Relaxed structures: Ca12GaAu15

A second Ga atom was put on Au sites at different distances from the first, in Ga-doped Ca3Au4. All runs used one cell of 28 atoms, in which the atoms and the lattice relaxed.

Ca12GaAu15 (R-3), relaxed in r2SCAN:
{"group": "R-3", "cell": {"a": 13.853, "c": 11.749}, "sites": [["Au", "3b", 0, 0, 0.5], ["Au", "6c", 0, 0, 0.2345], ["Au", "18f", 0.0538, 0.4441, 0.8038], ["Au", "18f", 0.054, 0.2761, 0.6368], ["Ca", "18f", 0.0443, 0.2061, 0.3795], ["Ca", "18f", 0.0463, 0.2143, 0.8826], ["Ga", "3a", 0, 0, 0]]}

Ca12GaAu15 (R-3), relaxed in PBEsol:
{"group": "R-3", "cell": {"a": 13.691, "c": 11.636}, "sites": [["Au", "3b", 0, 0, 0.5], ["Au", "6c", 0, 0, 0.2372], ["Au", "18f", 0.0537, 0.2766, 0.6362], ["Au", "18f", 0.0552, 0.4455, 0.8029], ["Ca", "18f", 0.0448, 0.2074, 0.3801], ["Ca", "18f", 0.047, 0.2147, 0.8816], ["Ga", "3a", 0, 0, 0]]}

Ca6GaAu7 (R3), close pair, relaxed in r2SCAN:
{"group": "R3", "cell": {"a": 13.825, "c": 11.855}, "sites": [["Au", "3a", 0, 0, 0.4505], ["Au", "3a", 0, 0, 0.7907], ["Au", "9b", 0.0541, 0.2711, 0.1377], ["Au", "9b", 0.0561, 0.4459, 0.3075], ["Au", "9b", 0.108, 0.7253, 0.5252], ["Au", "9b", 0.1207, 0.7223, 0.0294], ["Ca", "9b", 0.0475, 0.2151, 0.8865], ["Ca", "9b", 0.0497, 0.2239, 0.3828], ["Ca", "9b", 0.1559, 0.7117, 0.7806], ["Ca", "9b", 0.1856, 0.1471, 0.6191], ["Ga", "3a", 0, 0, 0.0183], ["Ga", "3a", 0, 0, 0.2339]]}

Ca6GaAu7 (R3), close pair, relaxed in PBEsol:
{"group": "R3", "cell": {"a": 13.646, "c": 11.758}, "sites": [["Au", "3a", 0, 0, 0.4554], ["Au", "3a", 0, 0, 0.7855], ["Au", "9b", 0.055, 0.2689, 0.1377], ["Au", "9b", 0.0553, 0.445, 0.3071], ["Au", "9b", 0.1093, 0.7247, 0.5263], ["Au", "9b", 0.1194, 0.7206, 0.0295], ["Ca", "9b", 0.0485, 0.216, 0.8855], ["Ca", "9b", 0.0489, 0.224, 0.3841], ["Ca", "9b", 0.1566, 0.7124, 0.7806], ["Ca", "9b", 0.1832, 0.7067, 0.2851], ["Ga", "3a", 0, 0, 0.015], ["Ga", "3a", 0, 0, 0.2366]]}

Ca6GaAu7 (P1), middle pair, relaxed in r2SCAN:
28
Lattice="-0.0302 -7.983 -3.9665 6.9389 -3.9623 3.9598 -6.9302 -3.9919 3.9146" pbc="T T T"
Au -0.115 -7.948 -1.428
Au -3.446 -8.633 0.281
Au 1.135 -4.611 0.312
Au 2.405 -10.524 0.391
Ca 2.241 -7.45 0.469
Ca -0.761 -10.285 0.556
Ca -1.643 -6.135 0.558
Ca 4.233 -12.562 1.31
Ca -6.07 -9.386 1.317
Ca 1.816 -1.977 1.423
Au -3.426 -11.271 1.583
Ga 4.515 -9.184 1.591
Au -1.143 -3.361 1.657
Au 1.126 -12.63 2.295
Au -0.038 -7.946 2.338
Au -4.596 -6.638 2.328
Au 3.469 -4.663 2.331
Ca -1.845 -13.916 2.455
Ca -4.216 -3.464 2.484
Ca 6.106 -6.529 2.59
Ca 1.749 -9.99 3.429
Ca -2.658 -8.596 3.4
Au 3.477 -7.432 3.423
Ca 0.856 -5.373 3.409
Au -2.256 -5.359 3.546
Au -1.251 -11.37 3.677
Au 0.024 -7.949 5.149
Ga 0.03 -7.926 7.756

Ca6GaAu7 (P1), middle pair, relaxed in PBEsol:
28
Lattice="-0.0229 -7.8965 -3.9133 6.8599 -3.9266 3.909 -6.8557 -3.9503 3.8776" pbc="T T T"
Au -0.128 -7.854 -1.328
Au -3.405 -8.536 0.294
Au 1.138 -4.552 0.331
Au 2.376 -10.442 0.399
Ca 2.282 -7.357 0.477
Ca -0.758 -10.233 0.56
Ca -1.662 -6.035 0.573
Ca 4.185 -12.457 1.307
Ca -5.988 -9.281 1.341
Ca 1.788 -1.94 1.42
Au -3.4 -11.155 1.56
Ga 4.492 -9.131 1.56
Au -1.127 -3.307 1.619
Au -0.03 -7.87 2.235
Au 1.1 -12.514 2.289
Au -4.541 -6.559 2.319
Au 3.435 -4.626 2.303
Ca -1.837 -13.787 2.419
Ca 6.056 -6.455 2.544
Ca -4.186 -3.42 2.459
Ca 1.723 -9.884 3.39
Ca -2.611 -8.5 3.359
Au 3.46 -7.359 3.394
Ca 0.841 -5.336 3.364
Au -2.232 -5.274 3.505
Au -1.244 -11.268 3.626
Au 0.017 -7.86 5.059
Ga 0.008 -7.824 7.698

Ca6GaAu7 (P1), far pair, relaxed in r2SCAN:
28
Lattice="0.0323 -8.0109 -3.9483 6.9356 -4.0177 3.9167 -6.9288 -3.9765 3.9463" pbc="T T T"
Ga 0.098 -8.003 -3.848
Au 0.159 -7.989 -1.231
Au 1.143 -4.727 0.339
Ga 2.347 -10.747 0.401
Au -3.396 -8.675 0.383
Ca -0.843 -10.587 0.531
Ca 2.686 -7.377 0.548
Ca -1.828 -6.011 0.466
Ca -6.086 -9.328 1.342
Ca 4.422 -12.63 1.421
Ca 1.836 -2.083 1.356
Au 4.462 -9.459 1.525
Au -3.488 -11.355 1.617
Au 0.011 -8.005 1.579
Au -1.125 -3.388 1.626
Au 1.279 -12.482 2.161
Au -4.569 -6.702 2.3
Au 3.37 -4.606 2.408
Ca -1.746 -13.974 2.539
Ca 6.08 -6.598 2.555
Ca -4.255 -3.377 2.571
Ca 1.584 -9.793 3.426
Ca -2.366 -8.464 3.414
Ca 0.755 -5.713 3.371
Au -1.14 -11.336 3.606
Au 3.465 -7.34 3.584
Au -2.317 -5.333 3.581
Au 0.024 -7.996 5.328

Ca6GaAu7 (P1), far pair, relaxed in PBEsol:
28
Lattice="0.0172 -7.9253 -3.9055 6.846 -3.9608 3.8719 -6.8527 -3.9448 3.8996" pbc="T T T"
Ga 0.07 -7.919 -3.83
Au 0.15 -7.922 -1.175
Au 1.146 -4.661 0.342
Ga 2.303 -10.631 0.389
Au -3.408 -8.562 0.379
Ca -0.865 -10.463 0.525
Ca -1.795 -5.962 0.47
Ca 2.64 -7.29 0.55
Ca -6.046 -9.252 1.342
Ca 1.82 -2.042 1.341
Ca 4.352 -12.491 1.418
Au 4.418 -9.351 1.501
Au -3.493 -11.222 1.585
Au 0.008 -7.935 1.639
Au -1.105 -3.349 1.598
Au 1.225 -12.371 2.159
Au -4.55 -6.613 2.291
Au 3.346 -4.549 2.397
Ca -1.744 -13.822 2.479
Ca 6.005 -6.519 2.513
Ca -4.222 -3.334 2.52
Ca 0.74 -5.607 3.323
Ca 1.606 -9.729 3.382
Ca -2.408 -8.389 3.363
Au -1.154 -11.216 3.544
Au 3.426 -7.259 3.532
Au -2.309 -5.262 3.521
Au 0.006 -7.922 5.188
